Relaxed structures: Sc3SiC

In Sc3SiC, one Si atom in 8 was replaced by Ge, Sn or Pb. All runs used one cell of 40 atoms, in which the atoms and the lattice relaxed.

Sc3SiC (Pm-3m), relaxed in r2SCAN:
{"group": "Pm-3m", "cell": {"a": 4.419}, "sites": [["C", "1b", 0.5, 0.5, 0.5], ["Sc", "3c", 0, 0.5, 0.5], ["Si", "1a", 0, 0, 0]]}

Sc3SiC (Pm-3m), relaxed in r2SCAN+rVV10:
{"group": "Pm-3m", "cell": {"a": 4.41}, "sites": [["C", "1a", 0, 0, 0], ["Sc", "3d", 0, 0, 0.5], ["Si", "1b", 0.5, 0.5, 0.5]]}

Sc3SiC (Pm-3m), relaxed in HSE06:
{"group": "Pm-3m", "cell": {"a": 4.41}, "sites": [["C", "1b", 0.5, 0.5, 0.5], ["Sc", "3c", 0, 0.5, 0.5], ["Si", "1a", 0, 0, 0]]}

Ge substituting for Si in Sc3SiC (Pm-3m), 1 in 8, relaxed in r2SCAN:
{"group": "Pm-3m", "cell": {"a": 8.841}, "sites": [["C", "8g", 0.25, 0.25, 0.25], ["Ge", "1a", 0, 0, 0], ["Sc", "12i", 0, 0.2513, 0.2513], ["Sc", "12j", 0.2498, 0.2498, 0.5], ["Si", "1b", 0.5, 0.5, 0.5], ["Si", "3c", 0, 0.5, 0.5], ["Si", "3d", 0, 0, 0.5]]}

Ge substituting for Si in Sc3SiC (Pm-3m), 1 in 8, relaxed in PBEsol:
{"group": "Pm-3m", "cell": {"a": 8.765}, "sites": [["C", "8g", 0.25, 0.25, 0.25], ["Ge", "1a", 0, 0, 0], ["Sc", "12i", 0, 0.2512, 0.2512], ["Sc", "12j", 0.2499, 0.2499, 0.5], ["Si", "1b", 0.5, 0.5, 0.5], ["Si", "3c", 0, 0.5, 0.5], ["Si", "3d", 0, 0, 0.5]]}

Ge substituting for Si in Sc3SiC (Pm-3m), 1 in 8, relaxed in r2SCAN+rVV10:
{"group": "Pm-3m", "cell": {"a": 8.822}, "sites": [["C", "8g", 0.25, 0.25, 0.25], ["Ge", "1a", 0, 0, 0], ["Sc", "12i", 0, 0.2512, 0.2512], ["Sc", "12j", 0.2498, 0.2498, 0.5], ["Si", "1b", 0.5, 0.5, 0.5], ["Si", "3c", 0, 0.5, 0.5], ["Si", "3d", 0, 0, 0.5]]}

Ge substituting for Si in Sc3SiC (Pm-3m), 1 in 8, relaxed in HSE06:
{"group": "Pm-3m", "cell": {"a": 8.824}, "sites": [["C", "8g", 0.25, 0.25, 0.25], ["Ge", "1a", 0, 0, 0], ["Sc", "12i", 0, 0.2515, 0.2515], ["Sc", "12j", 0.2496, 0.2496, 0.5], ["Si", "1b", 0.5, 0.5, 0.5], ["Si", "3c", 0, 0.5, 0.5], ["Si", "3d", 0, 0, 0.5]]}

Sn substituting for Si in Sc3SiC (Pm-3m), 1 in 8, relaxed in r2SCAN:
{"group": "Pm-3m", "cell": {"a": 8.862}, "sites": [["C", "8g", 0.2503, 0.2503, 0.2503], ["Sc", "12i", 0, 0.2544, 0.2544], ["Sc", "12j", 0.2501, 0.2501, 0.5], ["Si", "1b", 0.5, 0.5, 0.5], ["Si", "3c", 0, 0.5, 0.5], ["Si", "3d", 0, 0, 0.5], ["Sn", "1a", 0, 0, 0]]}

Sn substituting for Si in Sc3SiC (Pm-3m), 1 in 8, relaxed in PBEsol:
{"group": "Pm-3m", "cell": {"a": 8.785}, "sites": [["C", "8g", 0.2502, 0.2502, 0.2502], ["Sc", "12i", 0, 0.2545, 0.2545], ["Sc", "12j", 0.2502, 0.2502, 0.5], ["Si", "1b", 0.5, 0.5, 0.5], ["Si", "3c", 0, 0.5, 0.5], ["Si", "3d", 0, 0, 0.5], ["Sn", "1a", 0, 0, 0]]}

Sn substituting for Si in Sc3SiC (Pm-3m), 1 in 8, relaxed in r2SCAN+rVV10:
{"group": "Pm-3m", "cell": {"a": 8.844}, "sites": [["C", "8g", 0.2503, 0.2503, 0.2503], ["Sc", "12i", 0, 0.2544, 0.2544], ["Sc", "12j", 0.2501, 0.2501, 0.5], ["Si", "1b", 0.5, 0.5, 0.5], ["Si", "3c", 0, 0.5, 0.5], ["Si", "3d", 0, 0, 0.5], ["Sn", "1a", 0, 0, 0]]}

Sn substituting for Si in Sc3SiC (Pm-3m), 1 in 8, relaxed in HSE06:
{"group": "Pm-3m", "cell": {"a": 8.845}, "sites": [["C", "8g", 0.2503, 0.2503, 0.2503], ["Sc", "12i", 0, 0.2546, 0.2546], ["Sc", "12j", 0.2497, 0.2497, 0.5], ["Si", "1b", 0.5, 0.5, 0.5], ["Si", "3c", 0, 0.5, 0.5], ["Si", "3d", 0, 0, 0.5], ["Sn", "1a", 0, 0, 0]]}

Pb substituting for Si in Sc3SiC (Pm-3m), 1 in 8, relaxed in r2SCAN:
{"group": "Pm-3m", "cell": {"a": 8.867}, "sites": [["C", "8g", 0.2503, 0.2503, 0.2503], ["Pb", "1a", 0, 0, 0], ["Sc", "12i", 0, 0.2558, 0.2558], ["Sc", "12j", 0.2499, 0.2499, 0.5], ["Si", "1b", 0.5, 0.5, 0.5], ["Si", "3c", 0, 0.5, 0.5], ["Si", "3d", 0, 0, 0.5]]}

Pb substituting for Si in Sc3SiC (Pm-3m), 1 in 8, relaxed in PBEsol:
{"group": "Pm-3m", "cell": {"a": 8.79}, "sites": [["C", "8g", 0.2502, 0.2502, 0.2502], ["Pb", "1a", 0, 0, 0], ["Sc", "12i", 0, 0.2558, 0.2558], ["Sc", "12j", 0.25, 0.25, 0.5], ["Si", "1b", 0.5, 0.5, 0.5], ["Si", "3c", 0, 0.5, 0.5], ["Si", "3d", 0, 0, 0.5]]}

Pb substituting for Si in Sc3SiC (Pm-3m), 1 in 8, relaxed in r2SCAN+rVV10:
{"group": "Pm-3m", "cell": {"a": 8.848}, "sites": [["C", "8g", 0.2503, 0.2503, 0.2503], ["Pb", "1a", 0, 0, 0], ["Sc", "12i", 0, 0.2557, 0.2557], ["Sc", "12j", 0.2499, 0.2499, 0.5], ["Si", "1b", 0.5, 0.5, 0.5], ["Si", "3c", 0, 0.5, 0.5], ["Si", "3d", 0, 0, 0.5]]}

Pb substituting for Si in Sc3SiC (Pm-3m), 1 in 8, relaxed in HSE06:
{"group": "Pm-3m", "cell": {"a": 8.85}, "sites": [["C", "8g", 0.2504, 0.2504, 0.2504], ["Pb", "1a", 0, 0, 0], ["Sc", "12i", 0, 0.2559, 0.2559], ["Sc", "12j", 0.2494, 0.2494, 0.5], ["Si", "1b", 0.5, 0.5, 0.5], ["Si", "3c", 0, 0.5, 0.5], ["Si", "3d", 0, 0, 0.5]]}
